Relaxed structures: NaAuPbTe2

In NaAuPbTe2, one Pb atom in 6 was replaced by Sn or Bi. All runs used one cell of 30 atoms, in which the atoms and the lattice relaxed.

NaAuPbTe2 (P-1), relaxed in r2SCAN+rVV10:
{"group": "P-1", "cell": {"a": 4.897, "b": 7.903, "c": 8.266, "alpha": 79.54, "beta": 89.95, "gamma": 89.93}, "sites": [["Au", "1a", 0, 0, 0], ["Au", "1b", 0, 0, 0.5], ["Na", "2i", 0.4906, 0.9996, 0.7498], ["Pb", "2i", 0.169, 0.4997, 0.2497], ["Te", "2i", 0.2813, 0.7178, 0.5452], ["Te", "2i", 0.2817, 0.2816, 0.9543]]}

NaAuPbTe2 (P-1), relaxed in HSE06:
{"group": "P-1", "cell": {"a": 5.031, "b": 7.873, "c": 8.396, "alpha": 100.45, "beta": 90.0, "gamma": 90.01}, "sites": [["Au", "1a", 0, 0, 0], ["Au", "1b", 0, 0, 0.5], ["Na", "2i", 0.4923, 0.9999, 0.75], ["Pb", "2i", 0.166, 0.5, 0.2501], ["Te", "2i", 0.2733, 0.7165, 0.9528], ["Te", "2i", 0.2734, 0.2834, 0.5473]]}

Sn substituting for Pb in NaAuPbTe2 (P-1), 1 in 6, relaxed in r2SCAN:
30
Lattice="7.9446 -4.9801 0.0199 -1.5234 4.9799 8.1715 -7.939 -9.9512 -0.0238" pbc="T T T"
Au -0.018 -4.991 0.019
Au 0.003 -0.005 0.003
Te 2.196 -1.347 0.346
Te 2.167 -11.305 0.393
Te 2.151 -6.357 0.396
Na -0.383 -12.404 2.039
Pb -4.36 -9.097 2.028
Pb 3.598 -4.138 2.033
Na -0.367 -2.428 2.029
Na -0.389 -7.465 2.054
Pb -4.336 -4.132 2.05
Te -2.927 -6.335 3.723
Te -2.93 -1.36 3.694
Te 5.009 -1.355 3.718
Au -0.748 -9.969 4.103
Au -0.746 -4.979 4.064
Au -0.749 -0.005 4.066
Te -6.539 -8.566 4.451
Te 1.436 -8.64 4.536
Te 1.413 -3.598 4.456
Na -1.132 -7.503 6.132
Sn -5.112 -5.79 6.129
Pb 2.827 -5.793 6.133
Na -1.137 -2.532 6.117
Pb 2.827 -0.812 6.136
Na -1.148 2.432 6.129
Te -3.715 -3.646 7.727
Te -3.671 -8.574 7.773
Te -3.694 1.377 7.79
Au -1.536 -4.98 8.163

Sn substituting for Pb in NaAuPbTe2 (P-1), 1 in 6, relaxed in PBEsol:
30
Lattice="7.8242 -4.8509 0.012 -1.5098 4.8486 8.1778 -7.8124 -9.6831 -0.0169" pbc="T T T"
Au -0.021 -4.861 0.024
Te 2.182 -1.338 0.331
Te 2.172 -11.031 0.38
Te 2.147 -6.216 0.384
Na -0.373 -12.074 2.04
Pb -4.288 -8.818 2.027
Pb 3.538 -3.986 2.028
Na -0.362 -2.368 2.03
Na -0.385 -7.275 2.06
Pb -4.273 -3.981 2.059
Te -2.919 -6.193 3.747
Te -2.907 -1.337 3.706
Te 4.892 -1.35 3.727
Au -0.738 -9.711 4.107
Au -0.741 -4.845 4.068
Au -0.729 0.005 4.07
Te 1.417 -3.478 4.446
Te 1.444 -8.395 4.523
Te -6.4 -8.29 4.454
Na -1.103 -7.299 6.131
Sn -5.031 -5.696 6.136
Pb 2.783 -5.682 6.131
Na -1.126 -2.459 6.121
Pb 2.774 -0.822 6.14
Na -1.146 2.364 6.135
Te -3.689 -3.525 7.746
Te -3.649 -8.3 7.783
Te -3.677 1.369 7.808
Au -1.5 -9.683 8.169
Au -1.513 -4.849 8.166

Sn substituting for Pb in NaAuPbTe2 (P-1), 1 in 6, relaxed in HSE06:
30
Lattice="7.8744 -5.0278 0.0115 -1.5196 5.0263 8.2313 -7.8705 -10.0493 -0.0116" pbc="T T T"
Au -0.014 -5.038 0.016
Au 0.002 -0.004 0.001
Te 2.159 -11.407 0.402
Te 2.147 -6.411 0.403
Te 2.187 -1.352 0.356
Pb 3.563 -4.187 2.049
Na -0.363 -2.462 2.047
Na -0.381 -12.532 2.057
Pb -4.33 -9.195 2.052
Na -0.387 -7.537 2.07
Pb -4.302 -4.181 2.073
Te -2.918 -6.392 3.743
Te -2.918 -1.369 3.717
Te 4.949 -1.36 3.728
Au -0.748 -10.065 4.135
Au -0.747 -5.029 4.1
Au -0.747 -0.006 4.099
Te -6.477 -8.659 4.502
Te 1.405 -3.645 4.498
Te 1.427 -8.731 4.577
Na -1.137 -7.57 6.18
Sn -5.075 -5.844 6.18
Pb 2.797 -5.849 6.176
Na -1.135 -2.55 6.164
Pb 2.796 -0.817 6.174
Na -1.147 2.466 6.173
Te -3.665 -8.67 7.831
Te -3.705 -3.691 7.783
Te -3.683 1.377 7.845
Au -1.531 -5.029 8.221

Bi substituting for Pb in NaAuPbTe2 (P-1), 1 in 6, relaxed in r2SCAN:
30
Lattice="7.9209 -4.9925 -0.04 -1.5626 5.0235 8.2704 -7.8717 -9.9058 -0.0523" pbc="T T T"
Au 0.015 -9.912 -0.044
Au -0.018 -4.997 0.004
Te 2.188 -11.278 0.32
Te 2.164 -6.355 0.341
Te 2.227 -1.318 0.274
Na -0.369 -12.354 1.992
Pb -4.333 -9.06 2.044
Na -0.35 -7.45 2.029
Pb -4.314 -4.081 2.031
Pb 3.537 -4.097 2.002
Na -0.378 -2.341 2.024
Te -2.926 -6.35 3.7
Te -2.945 -1.305 3.742
Te 4.962 -1.373 3.751
Au -0.75 -9.895 4.076
Au -0.751 -4.982 4.071
Au -0.763 0.047 4.12
Te 1.38 -3.554 4.448
Te 1.46 -8.608 4.511
Te -6.465 -8.475 4.46
Na -1.095 -7.451 6.144
Bi -4.993 -5.822 6.118
Pb 2.806 -5.767 6.133
Na -1.162 -2.494 6.151
Pb 2.793 -0.814 6.172
Na -1.153 2.467 6.21
Te -3.691 -8.473 7.798
Te -3.755 -3.586 7.82
Te -3.719 1.439 7.889
Au -1.497 -9.844 8.159

Bi substituting for Pb in NaAuPbTe2 (P-1), 1 in 6, relaxed in PBEsol:
30
Lattice="7.7836 -4.8812 -0.0549 -1.5546 4.9058 8.2853 -7.7255 -9.6696 -0.0349" pbc="T T T"
Au 0.038 -9.683 -0.045
Au -0.031 -4.886 0.008
Te 2.197 -11.053 0.313
Te 2.147 -6.238 0.323
Te 2.226 -1.319 0.254
Na -0.36 -12.061 1.995
Na -0.354 -7.281 2.04
Pb 3.473 -3.978 1.993
Na -0.372 -2.287 2.029
Pb -4.246 -8.819 2.053
Pb -4.248 -3.946 2.054
Te -2.91 -6.215 3.729
Te 4.829 -1.382 3.759
Te -2.93 -1.296 3.764
Au -0.749 -9.668 4.094
Au -0.738 -4.856 4.075
Au -0.753 0.048 4.133
Te 1.391 -3.442 4.44
Te 1.454 -8.382 4.514
Te -6.315 -8.241 4.465
Bi -4.92 -5.711 6.15
Pb 2.751 -5.663 6.146
Na -1.085 -7.257 6.156
Na -1.149 -2.438 6.154
Pb 2.721 -0.835 6.171
Na -1.154 2.396 6.222
Te -3.663 -8.262 7.829
Te -3.716 -3.474 7.845
Te -3.706 1.445 7.925
Au -1.467 -9.615 8.157

Bi substituting for Pb in NaAuPbTe2 (P-1), 1 in 6, relaxed in r2SCAN+rVV10:
30
Lattice="7.9891 -4.8954 0.0149 -1.5441 4.887 8.0813 -7.927 -9.6926 -0.0451" pbc="T T T"
Au 0.043 -9.715 -0.016
Au -0.026 -4.897 0.014
Te 2.249 -1.346 0.254
Te 2.222 -11.056 0.382
Te 2.162 -6.246 0.356
Na -0.328 -12.11 2.01
Pb -4.316 -8.851 1.98
Na -0.355 -7.299 2.024
Pb -4.357 -3.957 2.045
Pb 3.597 -3.995 1.972
Na -0.384 -2.334 1.998
Te -2.919 -6.2 3.696
Te 5.003 -1.38 3.685
Te -2.934 -1.285 3.663
Au -0.755 -9.715 4.028
Au -0.701 -4.889 4.023
Au -0.735 0.034 4.048
Te -6.473 -8.306 4.366
Te 1.438 -3.46 4.363
Te 1.433 -8.404 4.461
Pb 2.842 -5.678 6.033
Na -1.123 -2.461 6.008
Na -1.076 -7.321 6.066
Bi -5.059 -5.778 6.06
Pb 2.857 -0.837 6.091
Na -1.185 2.383 6.051
Te -3.698 -3.529 7.606
Te -3.644 -8.281 7.684
Te -3.72 1.39 7.729
Au -1.546 4.86 8.063
